Relaxed structures: CaF2

In CaF2, one Ca atom in 8 was replaced by Mn or Nb. All runs used one cell of 24 atoms, in which the atoms and the lattice relaxed.

CaF2 (Fm-3m), relaxed in GAM (VASP):
{"group": "Fm-3m", "cell": {"a": 5.525}, "sites": [["Ca", "4a", 0, 0, 0], ["F", "8c", 0.25, 0.25, 0.25]]}

Mn substituting for Ca in CaF2 (Fm-3m), 1 in 8, spin-polarized, relaxed in r2SCAN (our DFT code):
{"group": "Fm-3m", "cell": {"a": 10.809}, "sites": [["Ca", "4b", 0, 0, 0.5], ["Ca", "24d", 0, 0.25, 0.25], ["F", "32f", 0.1221, 0.1221, 0.1221], ["F", "32f", 0.1256, 0.1256, 0.3744], ["Mn", "4a", 0, 0, 0]]}

Mn substituting for Ca in CaF2 (Fm-3m), 1 in 8, spin-polarized, relaxed in PBEsol (our DFT code):
{"group": "Fm-3m", "cell": {"a": 10.773}, "sites": [["Ca", "4b", 0, 0, 0.5], ["Ca", "24d", 0, 0.25, 0.25], ["F", "32f", 0.1221, 0.1221, 0.1221], ["F", "32f", 0.1256, 0.1256, 0.3744], ["Mn", "4a", 0, 0, 0]]}

Mn substituting for Ca in CaF2 (Fm-3m), 1 in 8, spin-polarized, relaxed in GAM (VASP):
{"group": "Fm-3m", "cell": {"a": 10.989}, "sites": [["Ca", "4b", 0, 0, 0.5], ["Ca", "24d", 0, 0.25, 0.25], ["F", "32f", 0.1225, 0.1225, 0.1225], ["F", "32f", 0.1255, 0.1255, 0.3745], ["Mn", "4a", 0, 0, 0]]}

Mn substituting for Ca in CaF2 (Fm-3m), 1 in 8, spin-polarized, relaxed in r2SCAN+rVV10 (our DFT code):
{"group": "Fm-3m", "cell": {"a": 10.766}, "sites": [["Ca", "4b", 0, 0, 0.5], ["Ca", "24d", 0, 0.25, 0.25], ["F", "32f", 0.1221, 0.1221, 0.1221], ["F", "32f", 0.1255, 0.1255, 0.3745], ["Mn", "4a", 0, 0, 0]]}

Mn substituting for Ca in CaF2 (Fm-3m), 1 in 8, spin-polarized, relaxed in HSE06 (our DFT code):
{"group": "Fm-3m", "cell": {"a": 10.865}, "sites": [["Ca", "4b", 0, 0, 0.5], ["Ca", "24d", 0, 0.25, 0.25], ["F", "32f", 0.1222, 0.1222, 0.1222], ["F", "32f", 0.1256, 0.1256, 0.3744], ["Mn", "4a", 0, 0, 0]]}

Nb substituting for Ca in CaF2 (Fm-3m), 1 in 8, spin-polarized, relaxed in r2SCAN (our DFT code):
{"group": "Fm-3m", "cell": {"a": 10.839}, "sites": [["Ca", "4b", 0, 0, 0.5], ["Ca", "24d", 0, 0.25, 0.25], ["F", "32f", 0.1234, 0.1234, 0.1234], ["F", "32f", 0.1257, 0.1257, 0.3743], ["Nb", "4a", 0, 0, 0]]}

Nb substituting for Ca in CaF2 (Fm-3m), 1 in 8, spin-polarized, relaxed in PBEsol (our DFT code):
{"group": "Fm-3m", "cell": {"a": 10.788}, "sites": [["Ca", "4b", 0, 0, 0.5], ["Ca", "24d", 0, 0.25, 0.25], ["F", "32f", 0.1232, 0.1232, 0.1232], ["F", "32f", 0.1257, 0.1257, 0.3743], ["Nb", "4a", 0, 0, 0]]}

Nb substituting for Ca in CaF2 (Fm-3m), 1 in 8, spin-polarized, relaxed in GAM (VASP):
{"group": "Fm-3m", "cell": {"a": 11.016}, "sites": [["Ca", "4b", 0, 0, 0.5], ["Ca", "24d", 0, 0.25, 0.25], ["F", "32f", 0.1238, 0.1238, 0.1238], ["F", "32f", 0.1256, 0.1256, 0.3744], ["Nb", "4a", 0, 0, 0]]}

Nb substituting for Ca in CaF2 (Fm-3m), 1 in 8, spin-polarized, relaxed in r2SCAN+rVV10 (our DFT code):
{"group": "Fm-3m", "cell": {"a": 10.791}, "sites": [["Ca", "4b", 0, 0, 0.5], ["Ca", "24d", 0, 0.25, 0.25], ["F", "32f", 0.1236, 0.1236, 0.1236], ["F", "32f", 0.1256, 0.1256, 0.3744], ["Nb", "4a", 0, 0, 0]]}

Nb substituting for Ca in CaF2 (Fm-3m), 1 in 8, spin-polarized, relaxed in HSE06 (VASP):
{"group": "Fm-3m", "cell": {"a": 10.905}, "sites": [["Ca", "4b", 0, 0, 0.5], ["Ca", "24d", 0, 0.25, 0.25], ["F", "32f", 0.1234, 0.1234, 0.1234], ["F", "32f", 0.1255, 0.1255, 0.3745], ["Nb", "4a", 0, 0, 0]]}
